SrPbHf2Se6 (Amm2)

SrPbHf2Se6 was built from CaPbHf2O6 (Amm2; itself made from CaPbTi2O6 by substitution) by replacing Ca by Sr, then replacing O by Se.

PBEsol: plane-wave DFT (Quantum ESPRESSO), gave the structure
HSE06@PBE: hybrid DFT (GPAW), at the PBEsol geometry
MACE-MPA-0: machine-learned potential, relaxed for itself

Computing times, on virtual CPUs of a shared server
Method | k-points | One run
PBEsol (Quantum ESPRESSO) | 5×4×4 | 3.7 min on 8 CPUs
r2SCAN (VASP) | 5×4×4 | not given
HSE06@PBE (GPAW) | 3×2×2 | not given
MACE-MPA-0 | n/a | under 1 s on 1 CPU
One run is the wall time to compute the 10-atom cell from scratch, at fixed geometry with those k-points, plus any analysis of its bands, orbitals and charges, which differs between methods.

A machine-learned potential finds that this structure, once disturbed, distorts and gains at least 61 meV per atom. Spin-orbit coupling is left out of the properties listed below, though the crystal holds Pb.

The crystal is orthorhombic (Amm2). Its primitive cell in POSCAR format:
SrPbHf2Se6
1.0
0 5.2864 0
4.9973 0 -4.9899
-4.9973 0 -4.9899
Se Sr Hf Pb
6 1 2 1
Direct
0.5 0.1867 0.8447
0.5 0.8447 0.1867
0 0.5091 0.0474
0 0.0474 0.5091
0.5 0.3458 0.3458
0.5 0.694 0.694
0 0.9634 0.9634
0.5 0.5132 0.0134
0.5 0.0134 0.5132
0 0.4742 0.4742

Sr has 6 Se at 3.19 to 3.26 Å; Hf has 6 Se at 2.59 to 2.65 Å; Pb has 6 Se at 2.94 to 3.43 Å.

Band gap (eV): PBEsol gives 0.50, HSE06@PBE gives 1.29
Formation energy (eV/atom): PBEsol gives −1.210, MACE-MPA-0 gives −1.207
Volume per atom (Å³): PBEsol gives 26.36, MACE-MPA-0 gives 27.50
Harmonic-mean hole mass (m_e): PBEsol gives 0.26

In PBEsol the gap is direct; the valence edge is mainly Se p; the conduction edge is mainly Hf d.

At 0 K, MACE-MPA-0 finds it unstable, with imaginary vibration in a supercell of 80 atoms (down to 46i cm⁻¹).